Relaxed structures: Y2PtGa3

In Y2PtGa3, every Pt atom was replaced by Cu, Rh or Ir. Each began in the structure of Y2PtGa3, and the atoms and the lattice relaxed within its symmetry.

Y2PtGa3 (Cm), relaxed in r2SCAN:
{"group": "Cm", "cell": {"a": 10.294, "b": 4.399, "c": 7.128, "beta": 132.47}, "sites": [["Ga", "2a", 0.1229, 0.5, 0.8004], ["Ga", "2a", 0.2923, 0, 0.5945], ["Ga", "2a", 0.3007, 0, 0.0041], ["Pt", "2a", 0.1255, 0.5, 0.4139], ["Y", "2a", 0.4135, 0.5, 0.4063], ["Y", "2a", 0.4994, 0.5, 0.9999]]}

Y2RhGa3 (Cm), relaxed in r2SCAN:
{"group": "Cm", "cell": {"a": 10.391, "b": 4.279, "c": 7.091, "beta": 131.53}, "sites": [["Ga", "2a", 0.1248, 0.5, 0.7996], ["Ga", "2a", 0.2895, 0, 0.5922], ["Ga", "2a", 0.3028, 0, 0.0062], ["Rh", "2a", 0.1193, 0.5, 0.406], ["Y", "2a", 0.0057, 0, 0.008], ["Y", "2a", 0.4121, 0.5, 0.407]]}

Y2IrGa3 (Cm), relaxed in r2SCAN:
{"group": "Cm", "cell": {"a": 10.407, "b": 4.274, "c": 7.104, "beta": 131.51}, "sites": [["Ga", "2a", 0.1265, 0.5, 0.7954], ["Ga", "2a", 0.2888, 0, 0.5942], ["Ga", "2a", 0.3032, 0, 0.0096], ["Ir", "2a", 0.1186, 0.5, 0.4022], ["Y", "2a", 0.0073, 0, 0.0119], ["Y", "2a", 0.4099, 0.5, 0.4057]]}
